Relaxed structures: GaP

In GaP, every Ga atom was replaced by B, Al or In. Each began in the structure of GaP, and the atoms and the lattice relaxed within its symmetry.

GaP (R-3m), relaxed in RPBE+D3 (GPAW):
{"group": "R-3m", "cell": {"a": 3.895, "c": 19.252}, "sites": [["Ga", "6c", 0, 0, 0.4358], ["P", "6c", 0, 0, 0.0574]]}

BP (R-3m), relaxed in RPBE+D3 (GPAW):
{"group": "R-3m", "cell": {"a": 3.219, "c": 15.764}, "sites": [["B", "6c", 0, 0, 0.4435], ["P", "6c", 0, 0, 0.0699]]}

BP (R-3m), relaxed in PBEsol (SIESTA):
{"group": "R-3m", "cell": {"a": 3.223, "c": 15.78}, "sites": [["B", "6c", 0, 0, 0.4434], ["P", "6c", 0, 0, 0.07]]}

AlP (R-3m), relaxed in RPBE+D3 (GPAW):
{"group": "R-3m", "cell": {"a": 3.87, "c": 19.612}, "sites": [["Al", "6c", 0, 0, 0.4342], ["P", "6c", 0, 0, 0.0569]]}

AlP (R-3m), relaxed in PBEsol (SIESTA):
{"group": "R-3m", "cell": {"a": 3.864, "c": 19.702}, "sites": [["Al", "6c", 0, 0, 0.4339], ["P", "6c", 0, 0, 0.0567]]}

InP (R-3m), relaxed in RPBE+D3 (GPAW):
{"group": "R-3m", "cell": {"a": 4.182, "c": 20.786}, "sites": [["In", "6c", 0, 0, 0.4326], ["P", "6c", 0, 0, 0.0533]]}

InP (R-3m), relaxed in PBEsol (SIESTA):
{"group": "R-3m", "cell": {"a": 4.155, "c": 20.742}, "sites": [["In", "6c", 0, 0, 0.4326], ["P", "6c", 0, 0, 0.0534]]}

AlP (R-3m), held on the lattice of GaP, relaxed in RPBE+D3 (GPAW):
{"group": "R-3m", "cell": {"a": 3.895, "c": 19.252}, "sites": [["Al", "6c", 0, 0, 0.4339], ["P", "6c", 0, 0, 0.0578]]}

AlP (R-3m), held on the lattice of GaP, relaxed in PBEsol (SIESTA):
{"group": "R-3m", "cell": {"a": 3.853, "c": 19.162}, "sites": [["Al", "6c", 0, 0, 0.4337], ["P", "6c", 0, 0, 0.0576]]}
